Crystal record: NiAgIn2 (C2/m)

NiAgIn2 was derived from NiAuIn2 (C2/m; itself made from NiIn by substitution) by replacing Au by Ag.

How was it computed?
The DFT code relaxed the cell in PBEsol, with the DFT code's soft PAW datasets, plane waves to 420 eV, Gaussian smearing of 0.1 eV. A copy was also relaxed with the machine-learned potential PET-OMat-S and r2SCAN.

Computing times, on virtual CPUs of a shared Intel Xeon (Granite Rapids) server
Method | k-points | One run
PBEsol | 5×5×6 | 2.1 min on 2 CPUs
r2SCAN | 5×5×6 | 2.6 min on 2 CPUs
PET-OMat-S | n/a | under 1 s on 1 CPU
One run is the wall time to compute the 12-atom cell from scratch, at fixed geometry with those k-points, plus any analysis of its bands, orbitals and charges, which differs between methods.

The density of states is a broadened average over interpolated bands, and can be 20% or more from the value at the Fermi level itself. The properties listed below are for a state with no moment on Ni.

What does the calculation predict?
Method | Formation energy (eV/atom) | Volume per atom (Å³) | Bulk modulus (GPa) | Density of states within 0.4 eV of E_F (states/eV per atom)
PBEsol | −0.081 | 19.29 | n/a | 0.40
PET-OMat-S | −0.054 | 20.42 | 76 | n/a
r2SCAN | −0.083 | 19.71 | n/a | 0.38

It has no band gap in PBEsol, and the states at the Fermi level are mainly In p and Ni d.

What is known of its stability?
At 0 K, PET-OMat-S finds no imaginary vibration in a supercell of 24 atoms.

Where are the atoms?
{"space_group": "C2/m (No. 12)", "abc_angstrom": [10.736, 8.968, 5.448], "angles": [90, 118.04, 90], "sites": [["Ni", "4i", 0.7511, 0, 0.0037], ["Ni", "2d", 0, 0.5, 0.5], ["In", "8j", 0.3393, 0.2412, 0.3014], ["In", "2a", 0, 0, 0], ["In", "2b", 0, 0.5, 0], ["Ag", "2c", 0, 0, 0.5], ["Ag", "4i", 0.2544, 0, 0.5057]]}